Relaxed structures: InGa2Al2As5

One point defect at a time was put into InGa2Al2As5: Al vacancy (site 2 of 2); Ga vacancy (site 2 of 2); In-on-As antisite (next to 2 Ga and 2 In). The perfect cell has 30 atoms. Its lattice was held, and the atoms relaxed.

InGa2Al2As5 (Imm2), relaxed in LDA (GPAW):
{"group": "Imm2", "cell": {"a": 4.037, "b": 4.041, "c": 28.518}, "sites": [["Al", "2a", 0, 0, 0.204], ["Al", "2a", 0, 0, 0.8013], ["As", "2b", 0, 0.5, 0.1561], ["As", "2b", 0, 0.5, 0.3498], ["As", "2b", 0, 0.5, 0.5443], ["As", "2b", 0, 0.5, 0.7527], ["As", "2b", 0, 0.5, 0.9473], ["Ga", "2a", 0, 0, 0.3986], ["Ga", "2a", 0, 0, 0.9959], ["In", "2a", 0, 0, 0.6]]}

A neutral Al vacancy (site 2 of 2) in InGa2Al2As5 (Imm2), 30-atom cell, spin-polarized, relaxed in LDA (GPAW):
29
Lattice="4.0372 4.0406 0 8.0745 -4.0406 0 -2.0186 -2.0203 -14.259" pbc="T T T"
As 0.002 -2.001 -12.94
As 4.037 -2.02 -12.949
As 8.072 -2.04 -12.94
In 4.158 -4.05 -11.308
In 3.916 0.01 -11.308
In 0 0 -11.222
As 6.056 0 -9.843
As 6.065 -4.299 -9.562
As 2.01 0.258 -9.562
Al 6.086 -2.072 -8.484
Al 1.988 -1.969 -8.484
As 8.187 -2.013 -7.212
As 3.925 2.013 -7.212
As 4.037 -2.02 -7.083
Al 0 0 -5.821
Al 4.017 0.04 -5.756
Al 8.095 -0.04 -5.756
As 2.001 -0.007 -4.342
As 6.056 0 -4.348
As 10.11 0.007 -4.342
Ga 6.057 -2.017 -2.931
Ga 2.019 2.02 -2.929
Ga 6.055 2.017 -2.931
As 4.037 -2.02 -1.517
As 8.07 -2.013 -1.507
As 4.042 2.013 -1.507
Ga 0 0 -0.085
Ga 4.034 -0.012 -0.088
Ga 8.077 0.012 -0.088

A neutral Ga vacancy (site 2 of 2) in InGa2Al2As5 (Imm2), 30-atom cell, spin-polarized, relaxed in LDA (GPAW):
29
Lattice="4.0372 4.0406 0 8.0745 -4.0406 0 -2.0186 -2.0203 -14.259" pbc="T T T"
As -0.029 -2.028 -13.07
As 4.037 -2.02 -13.069
As 8.104 -2.013 -13.07
In 4.032 -4.039 -11.433
In 0 0 -11.437
In 4.042 -0.002 -11.433
As 6.052 -4.036 -9.805
As 2.022 -0.005 -9.805
As 6.056 0 -9.804
Al 2.018 -2.025 -8.399
Al 6.057 -2.016 -8.399
Al 2.019 2.02 -8.401
As 4.037 -2.02 -6.986
As 8.071 -2.046 -6.987
As 4.041 2.046 -6.987
Al 3.981 0.024 -5.58
Al 8.131 -0.024 -5.58
Al 0 0 -5.494
As 6.056 0 -4.278
As 10.083 -0.146 -4.087
As 2.029 0.146 -4.087
Ga 6.089 -2.046 -2.882
Ga 6.023 2.046 -2.882
As 8.25 -2.01 -1.726
As 3.862 2.01 -1.726
As 4.037 -2.02 -1.504
Ga 0 0 -0.299
Ga 8.099 -0.066 -0.201
Ga 4.013 0.066 -0.201

A neutral In-on-As antisite (next to 2 Ga and 2 In) in InGa2Al2As5 (Imm2), 30-atom cell, relaxed in LDA (GPAW):
30
Lattice="4.0372 4.0406 0 8.0745 -4.0406 0 -2.0186 -2.0203 -14.259" pbc="T T T"
In 0 -2.02 -13.132
As 8.06 -2.122 -12.984
As 4.052 -1.919 -12.984
In 4.037 -4.041 -11.469
In -0.012 -0.071 -11.244
In 4.049 0.071 -11.244
As 5.983 -4.024 -9.762
As 6.128 -0.016 -9.762
As 2.019 0 -9.693
Al 2.042 -2.044 -8.392
Al 6.056 -2.02 -8.396
Al 10.07 -1.997 -8.392
As 4.037 2.02 -7.058
As 4.048 -2.008 -7.011
As 8.064 -2.033 -7.011
Al 0.006 -0.025 -5.666
Al 4.031 0.025 -5.666
Al 8.074 0 -5.66
As 2.019 0 -4.303
As 6.049 0.028 -4.306
As 10.1 -0.028 -4.306
Ga 6.056 -2.02 -2.978
Ga 10.061 -2.04 -2.912
Ga 6.088 2.04 -2.912
As 4.037 2.02 -1.6
As 4.092 -2.044 -1.547
As 8.02 -1.996 -1.547
Ga 4.136 0.009 -0.222
Ga 12.013 -0.009 -0.222
Ga 8.074 0 -0.114
